Relaxed structures: Cd2Zn3O5

In Cd2Zn3O5, one Cd atom in 6 was replaced by Ga, Ag or La. All runs used one cell of 30 atoms, in which the atoms and the lattice relaxed.

Cd2Zn3O5 (Imm2), relaxed in r2SCAN+D4:
{"group": "Imm2", "cell": {"a": 3.314, "b": 16.714, "c": 4.792}, "sites": [["Cd", "4d", 0, 0.105, 0.0035], ["O", "2a", 0, 0, 0.2719], ["O", "4d", 0, 0.2105, 0.2776], ["O", "4d", 0, 0.3998, 0.208], ["Zn", "2b", 0, 0.5, 0.9962], ["Zn", "4d", 0, 0.2985, 0.0018]]}

Ga substituting for Cd in Cd2Zn3O5 (Imm2), 1 in 6, relaxed in r2SCAN:
30
Lattice="-3.3319 0.0006 -4.7018 6.6809 0.0006 -4.7138 -1.6659 -8.3818 -2.3499" pbc="T T T"
O 1.716 -6.689 -10.811
Cd 0.042 -6.627 -9.427
Cd 3.349 -6.603 -9.386
Zn 3.334 -3.383 -9.406
O 3.385 -1.647 -8.499
O 0.007 -8.358 -8.113
O 3.301 -8.33 -8.072
O 0.009 -4.879 -8.098
O 3.315 -4.85 -8.069
Zn -1.642 -8.369 -7.069
Zn -1.646 -5.058 -7.063
Cd 1.724 -1.746 -7.054
Zn 1.64 -8.375 -7.021
Zn 1.65 -5.001 -7.013
Cd 4.994 -1.714 -7.016
O -1.461 -6.716 -5.881
O 1.475 -6.69 -5.884
O -1.697 -3.562 -5.792
O 5.024 -3.547 -5.791
O 1.676 -3.516 -5.734
Ga 0.016 -6.658 -4.715
Zn -0.013 -3.41 -4.734
Zn 3.36 -3.38 -4.698
O -0.039 -1.698 -3.761
O 3.338 -1.687 -3.699
O 0.045 -8.139 -3.56
O 0.03 -5.13 -3.584
Zn -1.652 -8.353 -2.411
Zn -1.653 -5.007 -2.389
Cd 1.644 -1.732 -2.331

Ga substituting for Cd in Cd2Zn3O5 (Imm2), 1 in 6, relaxed in PBEsol:
30
Lattice="-3.3255 0.0004 -4.6992 6.6652 0.0008 -4.7091 -1.6631 -8.3614 -2.3488" pbc="T T T"
O 1.706 -6.676 -10.798
Cd 0.039 -6.612 -9.416
Cd 3.338 -6.592 -9.38
Zn 3.325 -3.375 -9.401
O 3.373 -1.646 -8.484
O 0.006 -8.339 -8.108
O 3.294 -8.314 -8.07
O 0.008 -4.868 -8.097
O 3.307 -4.844 -8.07
Zn -1.64 -8.35 -7.064
Zn -1.644 -5.041 -7.058
Zn 1.637 -8.356 -7.017
Zn 1.647 -4.989 -7.011
Cd 1.718 -1.74 -7.047
Cd 4.982 -1.711 -7.011
O -1.467 -6.698 -5.881
O 1.478 -6.675 -5.884
O -1.692 -3.542 -5.791
O 5.011 -3.535 -5.789
O 1.672 -3.504 -5.734
Ga 0.014 -6.642 -4.71
Zn -0.014 -3.398 -4.731
Zn 3.352 -3.37 -4.697
O -0.039 -1.693 -3.751
O 3.332 -1.683 -3.692
O 0.042 -8.13 -3.551
O 0.028 -5.109 -3.576
Zn -1.651 -8.337 -2.408
Zn -1.652 -4.997 -2.387
Cd 1.64 -1.724 -2.332

Ga substituting for Cd in Cd2Zn3O5 (Imm2), 1 in 6, relaxed in r2SCAN+D4:
30
Lattice="-3.3215 0.0004 -4.6864 6.6614 0.0004 -4.6992 -1.6607 -8.3582 -2.3427" pbc="T T T"
O 1.714 -6.67 -10.781
Cd 0.046 -6.607 -9.399
Cd 3.34 -6.581 -9.356
Zn 3.325 -3.374 -9.375
O 3.376 -1.642 -8.473
O 0.007 -8.333 -8.088
O 0.009 -4.865 -8.071
O 3.291 -8.304 -8.046
O 3.305 -4.834 -8.041
Zn 1.635 -8.351 -6.998
Zn -1.638 -8.346 -7.047
Zn -1.642 -5.047 -7.042
Zn 1.646 -4.989 -6.99
Cd 1.721 -1.743 -7.03
Cd 4.98 -1.709 -6.991
O -1.457 -6.699 -5.864
O 1.471 -6.672 -5.866
O -1.692 -3.556 -5.772
O 5.009 -3.539 -5.771
O 1.672 -3.508 -5.714
Ga 0.016 -6.64 -4.701
Zn -0.014 -3.401 -4.718
Zn 3.351 -3.371 -4.683
O -0.04 -1.694 -3.749
O 3.328 -1.682 -3.687
O 0.03 -5.115 -3.573
O 0.045 -8.118 -3.55
Zn -1.645 -8.33 -2.406
Zn -1.645 -4.99 -2.384
Cd 1.638 -1.73 -2.322

Ag substituting for Cd in Cd2Zn3O5 (Imm2), 1 in 6, spin-polarized, relaxed in r2SCAN:
30
Lattice="-3.275 0.0462 -4.8574 6.5976 -0.1328 -4.8895 -1.4866 -8.2916 -2.452" pbc="T T T"
O 1.805 -6.721 -11.12
Cd 0.113 -6.653 -9.741
Zn 3.358 -3.435 -9.749
O 3.364 -1.744 -8.748
O -3.042 -8.191 -8.383
O 0.05 -4.885 -8.425
O 3.35 -4.909 -8.406
Zn -1.407 -8.267 -7.304
Zn -4.699 -8.214 -7.335
Zn 1.688 -5.064 -7.336
Zn 4.967 -5.09 -7.269
Zn -1.585 -4.923 -7.295
Cd 1.711 -1.858 -7.325
O 1.783 -6.798 -6.395
O -1.426 -6.59 -6.288
O 1.668 -3.609 -5.978
O 4.967 -3.603 -5.96
O -1.601 -3.442 -5.974
O 1.675 -0.116 -6.013
O 5.006 -0.124 -6.007
Zn 3.34 -0.167 -4.961
Cd -3.066 -6.524 -4.862
Ag 0.333 -6.367 -4.89
Zn 3.314 -3.456 -4.881
Zn 0.036 -3.355 -4.859
O 3.318 -1.784 -3.869
O 0.072 -1.669 -3.852
O -0.004 -4.772 -3.459
Cd -1.581 -1.74 -2.431
Cd 1.707 -1.658 -2.392

Ag substituting for Cd in Cd2Zn3O5 (Imm2), 1 in 6, spin-polarized, relaxed in PBEsol:
30
Lattice="-3.2847 -0.002 -4.855 6.5717 -0.0146 -4.8566 -1.6318 -8.309 -2.4383" pbc="T T T"
O 1.645 -6.663 -11.076
Cd -0.066 -6.587 -9.707
O 3.296 -1.681 -8.695
O -3.269 -8.3 -8.363
O -0.006 -4.831 -8.392
O 3.298 -4.835 -8.374
Zn -1.628 -4.958 -7.27
Zn 1.634 -4.98 -7.303
Zn 4.927 -4.993 -7.253
Cd 1.64 -1.776 -7.287
O -1.609 -6.655 -6.304
O 1.64 -6.677 -6.342
O 1.64 -3.523 -5.959
O 1.637 -0.033 -5.991
O 4.946 -0.025 -5.965
O -1.63 -3.482 -5.947
O 4.928 -3.505 -5.935
Ag 0.029 -6.5 -4.853
Zn 3.277 -3.357 -4.858
Zn -3.275 -3.346 -4.852
Zn 0.01 -0.011 -4.879
Zn 3.28 -0.035 -4.907
Cd -3.222 -6.573 -4.843
Zn 0.008 -3.384 -4.842
O 0.018 -1.678 -3.852
O 3.272 -1.68 -3.848
O -0.001 -4.769 -3.446
Zn -1.622 -8.29 -2.438
Cd -1.624 -1.754 -2.419
Cd 1.643 -1.694 -2.397

Ag substituting for Cd in Cd2Zn3O5 (Imm2), 1 in 6, spin-polarized, relaxed in r2SCAN+D4:
30
Lattice="-3.261 0.0484 -4.8479 6.5733 -0.1434 -4.8827 -1.4688 -8.2579 -2.4508" pbc="T T T"
O 1.812 -6.703 -11.102
Cd 0.126 -6.634 -9.727
Zn 3.35 -3.43 -9.736
O 3.357 -1.744 -8.737
O -3.014 -8.145 -8.375
O 0.055 -4.872 -8.412
O 3.341 -4.896 -8.393
Zn -4.664 -8.175 -7.325
Zn -1.384 -8.23 -7.292
Zn 1.686 -5.057 -7.327
Zn 4.95 -5.081 -7.258
Zn -1.573 -4.903 -7.283
Cd 1.71 -1.864 -7.315
O 1.785 -6.785 -6.387
O -1.403 -6.563 -6.276
O 1.663 -3.608 -5.968
O 4.95 -3.6 -5.952
O -1.592 -3.426 -5.967
O 1.67 -0.128 -6.006
O 4.99 -0.133 -5.998
Zn 3.33 -0.178 -4.956
Cd -3.037 -6.493 -4.855
Ag 0.359 -6.331 -4.878
Zn 3.302 -3.452 -4.876
Zn 0.038 -3.341 -4.852
O 3.306 -1.787 -3.864
O 0.075 -1.662 -3.847
O -0.002 -4.752 -3.454
Cd -1.572 -1.733 -2.426
Cd 1.704 -1.647 -2.388

La substituting for Cd in Cd2Zn3O5 (Imm2), 1 in 6, relaxed in r2SCAN:
30
Lattice="-3.3693 -0.0108 -4.8317 6.7083 -0.0063 -4.8107 -1.6884 -8.4716 -2.4322" pbc="T T T"
O 1.66 -6.792 -11.176
Cd 0.06 -6.716 -9.677
Cd 3.23 -6.712 -9.672
Zn 3.333 -3.429 -9.631
O 3.336 -1.738 -8.625
O 3.355 -8.468 -8.371
O -0.017 -8.466 -8.346
O -0.017 -4.946 -8.313
O 3.355 -4.94 -8.338
Zn 1.695 -5.044 -7.272
Zn -1.691 -5 -7.248
Zn 4.978 -4.996 -7.196
Cd 1.659 -1.797 -7.202
Cd 5.006 -1.792 -7.2
O -1.772 -6.776 -6.32
O 1.7 -6.789 -6.257
O 1.662 -3.614 -5.882
O 5.021 -3.567 -5.861
O -1.695 -0.085 -5.92
O -1.658 -3.616 -5.847
Zn -0.006 -0.052 -4.862
Zn 3.379 -0.039 -4.872
La -0.051 -6.67 -4.814
Zn 3.343 -3.418 -4.798
Zn 0.015 -3.318 -4.802
Zn 6.671 -0.07 -4.813
O 0.01 -1.664 -3.773
O 3.355 -1.702 -3.813
O -0.01 -4.801 -3.439
Cd 1.699 -1.868 -2.386

La substituting for Cd in Cd2Zn3O5 (Imm2), 1 in 6, relaxed in PBEsol:
30
Lattice="-3.3592 -0.0103 -4.8215 6.6914 -0.0059 -4.8028 -1.6833 -8.447 -2.4262" pbc="T T T"
O 1.657 -6.772 -11.141
Cd 0.058 -6.697 -9.655
Cd 3.229 -6.693 -9.65
Zn 3.325 -3.416 -9.614
O 3.328 -1.73 -8.604
O 3.348 -8.443 -8.353
O -0.015 -8.442 -8.329
O -0.015 -4.933 -8.301
O 3.347 -4.928 -8.325
Zn 1.691 -5.03 -7.258
Zn -1.685 -4.988 -7.235
Zn 4.969 -4.985 -7.185
Cd 1.655 -1.788 -7.188
Cd 4.994 -1.783 -7.187
O -1.762 -6.757 -6.297
O 1.695 -6.769 -6.239
O 1.66 -3.596 -5.876
O 5.009 -3.551 -5.857
O -1.69 -0.082 -5.908
O -1.656 -3.597 -5.842
Zn -0.006 -0.051 -4.851
Zn 3.37 -0.036 -4.861
La -0.047 -6.656 -4.805
Zn 3.335 -3.407 -4.792
Zn 0.015 -3.312 -4.795
Zn 6.656 -0.067 -4.803
O 0.01 -1.662 -3.762
O 3.348 -1.696 -3.803
O -0.01 -4.799 -3.441
Cd 1.697 -1.858 -2.383

La substituting for Cd in Cd2Zn3O5 (Imm2), 1 in 6, relaxed in r2SCAN+D4:
30
Lattice="-3.3589 -0.0115 -4.8193 6.6845 -0.0068 -4.7962 -1.6834 -8.446 -2.4271" pbc="T T T"
O 1.652 -6.773 -11.153
Cd 0.057 -6.695 -9.654
Cd 3.214 -6.691 -9.648
Zn 3.32 -3.42 -9.605
O 3.323 -1.735 -8.601
O 3.342 -8.442 -8.351
O -0.018 -8.44 -8.327
O -0.018 -4.932 -8.291
O 3.343 -4.926 -8.316
Zn 1.687 -5.031 -7.254
Zn -1.686 -4.986 -7.23
Zn 4.959 -4.98 -7.178
Cd 1.651 -1.795 -7.18
Cd 4.987 -1.789 -7.177
O -1.769 -6.756 -6.306
O 1.691 -6.77 -6.24
O 1.655 -3.608 -5.865
O -1.69 -0.087 -5.906
O -1.651 -3.61 -5.828
O 5.003 -3.558 -5.842
Zn 3.366 -0.038 -4.858
La -0.056 -6.648 -4.799
Zn 3.33 -3.408 -4.785
Zn 0.015 -3.305 -4.788
Zn -0.006 -0.051 -4.849
Zn 6.647 -0.072 -4.799
O 0.011 -1.656 -3.761
O 3.344 -1.697 -3.803
O -0.011 -4.781 -3.428
Cd 1.694 -1.866 -2.377
